Relaxed structures: LaRhGe

Films of LaRhGe were cut with (100) or (110) faces. Each has the bulk's composition, and bare surfaces. Indices refer to the conventional cell of the ordered crystal (I41md). The in-plane lattice was held at the bulk's, and all atoms relaxed.

LaRhGe (I41md), relaxed in PBEsol:
{"group": "I4_1md", "cell": {"a": 4.327, "c": 14.077}, "sites": [["Ge", "4a", 0, 0, 0.1704], ["La", "4a", 0, 0, 0.7498], ["Rh", "4a", 0, 0, 0.3431]]}

The (100) surface of LaRhGe (I41md), 8.7 Å film, relaxed in r2SCAN:
24
Lattice="4.3815 0 0 0 14.1482 0 0 0 19.4911" pbc="T T F"
Ge 2.191 1.091 6.303
Ge 0 4.269 6.523
La 2.191 6.723 6.612
Rh 0 1.926 6.672
La 0 11.18 6.723
Rh 2.191 12.967 6.995
Ge 0 8.377 8.24
Rh 2.191 9.493 8.156
Rh 0 5.907 8.334
La 2.191 3.274 8.674
La 0 0.1 8.959
Ge 2.191 11.756 9.075
Ge 0 4.682 10.416
La 2.191 7.174 10.532
La 0 10.348 10.817
Rh 2.191 12.981 11.157
Ge 2.191 1.303 11.251
Rh 0 2.419 11.336
Rh 0 5.893 12.496
La 2.191 4.106 12.769
Rh 2.191 9.001 12.819
La 0 13.797 12.879
Ge 2.191 11.344 12.968
Ge 0 8.165 13.188

The (100) surface of LaRhGe (I41md), 8.7 Å film, relaxed in PBEsol:
24
Lattice="4.3275 0 0 0 14.0769 0 0 0 19.4911" pbc="T T F"
Ge 2.164 1.053 6.325
Ge 0 4.245 6.52
La 2.164 6.72 6.649
Rh 0 1.906 6.731
La 0 11.12 6.772
Rh 2.164 12.873 7.038
Rh 2.164 9.472 8.161
Rh 0 5.895 8.31
Ge 0 8.351 8.282
La 2.164 3.243 8.663
La 0 0.098 8.984
Ge 2.164 11.698 9.127
Ge 0 4.66 10.364
La 2.164 7.137 10.507
La 0 10.282 10.828
Ge 2.164 1.313 11.209
Rh 2.164 12.933 11.181
Rh 0 2.434 11.33
Rh 0 5.834 12.453
La 2.164 4.081 12.719
Rh 2.164 8.945 12.76
La 0 13.758 12.842
Ge 2.164 11.284 12.971
Ge 0 8.091 13.166

The (110) surface of LaRhGe (I41md), 12.2 Å film, relaxed in r2SCAN:
24
Lattice="6.1964 0 0 -3.0982 7.0741 0 0 0 23.7098" pbc="T T F"
Ge 2.967 5.944 6.383
La 0.001 7.013 6.635
Rh 0.452 0.96 7.459
Rh -1.558 4.985 7.831
Ge 4.787 2.541 7.861
La 1.604 3.588 7.976
Rh 3.041 1.388 9.221
Ge -0.2 5.983 9.622
La 2.876 7.06 9.816
Ge 1.604 2.375 10.987
La 4.61 3.576 11.051
Rh 1.503 4.857 11.096
Rh -0.046 1.32 12.614
La 3.061 0.039 12.659
Ge 3.153 5.912 12.723
La 1.327 3.523 13.893
Ge 4.447 2.446 14.088
Rh -1.607 4.925 14.488
La 0.055 0.051 15.733
Ge 0.14 6.078 15.849
Rh 3.089 1.448 15.879
Rh 2.001 4.497 16.251
La 4.649 3.476 17.075
Ge 1.418 2.407 17.327

The (110) surface of LaRhGe (I41md), 12.2 Å film, relaxed in PBEsol:
24
Lattice="6.12 0 0 -3.06 7.0385 0 0 0 23.7098" pbc="T T F"
Ge 2.913 5.957 6.441
La -0.004 6.992 6.693
Rh 0.535 0.934 7.591
Ge 4.779 2.512 7.904
Rh -1.542 4.953 7.854
La 1.626 3.61 8.056
Rh 3.016 1.379 9.248
Ge -0.259 5.964 9.666
La 2.777 7.008 9.878
Ge 1.564 2.337 10.98
La 4.547 3.559 11.055
Rh 1.467 4.815 11.095
Rh -0.063 1.296 12.615
La 3.017 0.04 12.654
Ge 3.094 5.856 12.729
La 1.247 3.489 13.832
Ge 4.331 2.445 14.044
Rh -1.574 4.898 14.462
La 0.096 0.091 15.654
Ge 0.189 6.031 15.806
Rh 3.048 1.434 15.856
Rh 2.065 4.453 16.119
La 4.586 3.472 17.017
Ge 1.383 2.438 17.268
